Relaxed structures: HfZr3O8

In HfZr3O8, every Zr atom was replaced by Ti or Sn. Each began in the structure of HfZr3O8, and the atoms and the lattice relaxed within its symmetry.

HfZr3O8 (Cmmm), unstable to distortion according to a learned potential, relaxed in r2SCAN (VASP):
{"group": "Cmmm", "cell": {"a": 7.18, "b": 10.155, "c": 3.59}, "sites": [["Hf", "2b", 0, 0.5, 0], ["O", "4j", 0, 0.1253, 0.5], ["O", "4j", 0, 0.3766, 0.5], ["O", "8p", 0.2481, 0.3756, 0], ["Zr", "2a", 0, 0, 0], ["Zr", "4f", 0.25, 0.25, 0.5]]}

HfZr3O8 (Cmmm), unstable to distortion according to a learned potential, relaxed in optB86b-vdW (VASP):
{"group": "Cmmm", "cell": {"a": 7.187, "b": 10.165, "c": 3.594}, "sites": [["Hf", "2b", 0, 0.5, 0], ["O", "4j", 0, 0.1253, 0.5], ["O", "4j", 0, 0.3763, 0.5], ["O", "8p", 0.2484, 0.3755, 0], ["Zr", "2a", 0, 0, 0], ["Zr", "4f", 0.25, 0.25, 0.5]]}

HfTi3O8 (Cmmm), unstable to distortion according to a learned potential, relaxed in r2SCAN (VASP):
{"group": "Cmmm", "cell": {"a": 6.856, "b": 9.73, "c": 3.452}, "sites": [["Hf", "2b", 0, 0.5, 0], ["O", "4j", 0, 0.1229, 0.5], ["O", "4j", 0, 0.3699, 0.5], ["O", "8p", 0.243, 0.1271, 0], ["Ti", "2a", 0, 0, 0], ["Ti", "4f", 0.25, 0.25, 0.5]]}

HfTi3O8 (Cmmm), unstable to distortion according to a learned potential, relaxed in PBEsol (GPAW):
{"group": "Cmmm", "cell": {"a": 6.837, "b": 9.714, "c": 3.449}, "sites": [["Hf", "2b", 0, 0.5, 0], ["O", "4j", 0, 0.1225, 0.5], ["O", "4j", 0, 0.3689, 0.5], ["O", "8p", 0.2418, 0.1276, 0], ["Ti", "2a", 0, 0, 0], ["Ti", "4f", 0.25, 0.25, 0.5]]}

HfTi3O8 (Cmmm), unstable to distortion according to a learned potential, relaxed in optB86b-vdW (VASP):
{"group": "Cmmm", "cell": {"a": 6.864, "b": 9.748, "c": 3.461}, "sites": [["Hf", "2b", 0, 0.5, 0], ["O", "4j", 0, 0.1227, 0.5], ["O", "4j", 0, 0.3697, 0.5], ["O", "8p", 0.2426, 0.1273, 0], ["Ti", "2a", 0, 0, 0], ["Ti", "4f", 0.25, 0.25, 0.5]]}

HfSn3O8 (Cmmm), unstable to distortion according to a learned potential, relaxed in r2SCAN (VASP):
{"group": "Cmmm", "cell": {"a": 7.242, "b": 10.139, "c": 3.548}, "sites": [["Hf", "2b", 0, 0.5, 0], ["O", "4j", 0, 0.1257, 0.5], ["O", "4j", 0, 0.3755, 0.5], ["O", "8p", 0.2492, 0.3757, 0], ["Sn", "2a", 0, 0, 0], ["Sn", "4f", 0.25, 0.25, 0.5]]}

HfSn3O8 (Cmmm), unstable to distortion according to a learned potential, relaxed in PBEsol (GPAW):
{"group": "Cmmm", "cell": {"a": 7.251, "b": 10.14, "c": 3.546}, "sites": [["Hf", "2b", 0, 0.5, 0], ["O", "4j", 0, 0.1257, 0.5], ["O", "4j", 0, 0.3749, 0.5], ["O", "8p", 0.2497, 0.3756, 0], ["Sn", "2a", 0, 0, 0], ["Sn", "4f", 0.25, 0.25, 0.5]]}

HfSn3O8 (Cmmm), unstable to distortion according to a learned potential, relaxed in optB86b-vdW (VASP):
{"group": "Cmmm", "cell": {"a": 7.281, "b": 10.185, "c": 3.562}, "sites": [["Hf", "2b", 0, 0.5, 0], ["O", "4j", 0, 0.126, 0.5], ["O", "4j", 0, 0.3758, 0.5], ["O", "8p", 0.2489, 0.3759, 0], ["Sn", "2a", 0, 0, 0], ["Sn", "4f", 0.25, 0.25, 0.5]]}

HfTi3O8 (Cmmm), held on the lattice of HfZr3O8, relaxed in r2SCAN (VASP):
{"group": "Cmmm", "cell": {"a": 7.18, "b": 10.155, "c": 3.59}, "sites": [["Hf", "2b", 0, 0.5, 0], ["O", "4j", 0, 0.1233, 0.5], ["O", "4j", 0, 0.371, 0.5], ["O", "8p", 0.2446, 0.1263, 0], ["Ti", "2a", 0, 0, 0], ["Ti", "4f", 0.25, 0.25, 0.5]]}

HfTi3O8 (Cmmm), held on the lattice of HfZr3O8, relaxed in PBEsol (GPAW):
{"group": "Cmmm", "cell": {"a": 7.145, "b": 10.104, "c": 3.572}, "sites": [["Hf", "2b", 0, 0.5, 0], ["O", "4j", 0, 0.1229, 0.5], ["O", "4j", 0, 0.3699, 0.5], ["O", "8p", 0.2433, 0.1267, 0], ["Ti", "2a", 0, 0, 0], ["Ti", "4f", 0.25, 0.25, 0.5]]}

HfTi3O8 (Cmmm), held on the lattice of HfZr3O8, relaxed in optB86b-vdW (VASP):
{"group": "Cmmm", "cell": {"a": 7.187, "b": 10.165, "c": 3.594}, "sites": [["Hf", "2b", 0, 0.5, 0], ["O", "4j", 0, 0.1231, 0.5], ["O", "4j", 0, 0.3707, 0.5], ["O", "8p", 0.2441, 0.1264, 0], ["Ti", "2a", 0, 0, 0], ["Ti", "4f", 0.25, 0.25, 0.5]]}
